Relaxed structures: AlB4N5

The amount of Si in AlB4N5 was varied, by putting it in place of one B atom (site 2 of 4) in cells of 40 and 10 atoms. In each cell the atoms and the lattice relaxed.

Si substituting for B (site 2 of 4) in AlB4N5 (R3m), 6.25% Si, relaxed in PBE (VASP):
{"group": "R3m", "cell": {"a": 5.4, "c": 33.399}, "sites": [["Al", "3a", 0, 0, 0.0009], ["Al", "9b", 0.1668, 0.3335, 0.3331], ["B", "3a", 0, 0, 0.4049], ["B", "3a", 0, 0, 0.5959], ["B", "3a", 0, 0, 0.8022], ["B", "9b", 0.0014, 0.5007, 0.4058], ["B", "9b", 0.0058, 0.5029, 0.597], ["B", "9b", 0.1668, 0.3337, 0.5326], ["B", "9b", 0.1688, 0.3377, 0.1342], ["N", "3a", 0, 0, 0.0579], ["N", "3a", 0, 0, 0.2493], ["N", "3a", 0, 0, 0.452], ["N", "3a", 0, 0, 0.641], ["N", "3a", 0, 0, 0.8494], ["N", "9b", 0, 0.5, 0.2457], ["N", "9b", 0.0007, 0.5004, 0.4533], ["N", "9b", 0.003, 0.5015, 0.6418], ["N", "9b", 0.1673, 0.3346, 0.3907], ["N", "9b", 0.1762, 0.3523, 0.1817], ["Si", "3a", 0, 0, 0.1985]]}
